Relaxed structures: BeAlB

Films of BeAlB with (110) faces were cut to different thicknesses. Each has the bulk's composition, and bare surfaces. The in-plane lattice was held at the bulk's, and all atoms relaxed.

BeAlB (F-43m), relaxed in PBEsol (Quantum ESPRESSO):
{"group": "F-43m", "cell": {"a": 4.942}, "sites": [["Al", "4a", 0, 0, 0], ["B", "4c", 0.25, 0.25, 0.25], ["Be", "4b", 0, 0, 0.5]]}

The (110) surface of BeAlB (F-43m), 3.5 Å film, relaxed in PBEsol (Quantum ESPRESSO):
6
Lattice="4.9417 0 0 0 3.4943 0 0 0 14.7481" pbc="T T F"
Al 2.548 1.747 6.443
B 3.755 0 6.613
Be 4.816 1.747 6.661
Be 2.345 0 8.087
B 1.284 1.747 8.135
Al 0.077 0 8.305

The (110) surface of BeAlB (F-43m), 5.2 Å film, relaxed in PBEsol (Quantum ESPRESSO):
9
Lattice="4.9417 0 0 0 3.4943 0 0 0 16.4962" pbc="T T F"
Al 2.492 1.747 6.428
B 3.749 0 6.535
Be 4.802 1.747 6.597
Al 0.056 0 8.248
Be 2.527 0 8.248
B 1.276 1.747 8.248
Be 4.802 1.747 9.9
B 3.749 0 9.961
Al 2.492 1.747 10.068

The (110) surface of BeAlB (F-43m), 7.0 Å film, relaxed in PBEsol (Quantum ESPRESSO):
12
Lattice="4.9417 0 0 0 3.4943 0 0 0 18.2444" pbc="T T F"
Al 2.529 1.747 6.435
B 3.749 0 6.545
Be 4.804 1.747 6.621
Be 2.47 0 8.217
B 1.256 1.747 8.191
Al 0.017 0 8.279
Al 2.488 1.747 9.965
Be 4.941 1.747 10.027
B 3.727 0 10.053
Be 2.334 0 11.624
B 1.278 1.747 11.699
Al 0.058 0 11.81

The (110) surface of BeAlB (F-43m), 8.7 Å film, relaxed in PBEsol (Quantum ESPRESSO):
15
Lattice="4.9417 0 0 0 3.4943 0 0 0 19.9925" pbc="T T F"
Al 2.514 1.747 6.422
B 3.743 0 6.52
Be 4.794 1.747 6.596
Al 0.024 0 8.241
Be 2.5 0 8.233
B 1.257 1.747 8.209
B 3.721 0 9.996
Al 2.471 1.747 9.996
Be 4.915 1.747 9.996
Al 0.024 0 11.751
Be 2.5 0 11.759
B 1.257 1.747 11.783
Be 4.794 1.747 13.397
B 3.743 0 13.473
Al 2.514 1.747 13.57
